Relaxed structures: Zr2Mo2InTe8

Biaxial strain was applied to Zr2Mo2InTe8 in the (001) plane. Positive strain is tensile. Indices refer to the conventional cell of the ordered crystal (Imm2). The atoms and the rest of the lattice relaxed, so that the only stress is the imposed one.

Zr2Mo2InTe8 (Imm2), -0.5% biaxial strain in the (001) plane, spin-polarized, relaxed in PBE (VASP):
{"group": "Imm2", "cell": {"a": 7.775, "b": 8.307, "c": 11.618}, "sites": [["In", "2a", 0, 0, 0.5148], ["Mo", "4c", 0.1808, 0, 0.0993], ["Te", "4c", 0.2306, 0.5, 0.3706], ["Te", "4c", 0.2399, 0.5, 0.8478], ["Te", "4d", 0, 0.2717, 0.138], ["Te", "4d", 0, 0.2939, 0.637], ["Zr", "4d", 0, 0.224, 0.8998]]}

Zr2Mo2InTe8 (Imm2), +0.5% biaxial strain in the (001) plane, spin-polarized, relaxed in PBE (VASP):
{"group": "Imm2", "cell": {"a": 7.854, "b": 8.391, "c": 11.517}, "sites": [["In", "2a", 0, 0, 0.5151], ["Mo", "4c", 0.1797, 0, 0.0996], ["Te", "4c", 0.2335, 0.5, 0.3689], ["Te", "4c", 0.2373, 0.5, 0.8496], ["Te", "4d", 0, 0.2684, 0.1396], ["Te", "4d", 0, 0.295, 0.6355], ["Zr", "4d", 0, 0.2229, 0.8992]]}

Zr2Mo2InTe8 (Imm2), +1% biaxial strain in the (001) plane, spin-polarized, relaxed in PBE (VASP):
{"group": "Imm2", "cell": {"a": 7.893, "b": 8.433, "c": 11.468}, "sites": [["In", "2a", 0, 0, 0.5151], ["Mo", "4c", 0.179, 0, 0.0998], ["Te", "4c", 0.235, 0.5, 0.3682], ["Te", "4c", 0.2361, 0.5, 0.8504], ["Te", "4d", 0, 0.267, 0.1404], ["Te", "4d", 0, 0.2955, 0.6347], ["Zr", "4d", 0, 0.2225, 0.899]]}

Zr2Mo2InTe8 (Imm2), +1% biaxial strain in the (001) plane, other dimensions held, spin-polarized, relaxed in PBE (VASP):
{"group": "Imm2", "cell": {"a": 7.893, "b": 8.433, "c": 11.568}, "sites": [["In", "2a", 0, 0, 0.5144], ["Mo", "4c", 0.1791, 0, 0.0998], ["Te", "4c", 0.2349, 0.5, 0.3698], ["Te", "4c", 0.2368, 0.5, 0.8495], ["Te", "4d", 0, 0.2673, 0.139], ["Te", "4d", 0, 0.2948, 0.6355], ["Zr", "4d", 0, 0.2228, 0.8992]]}
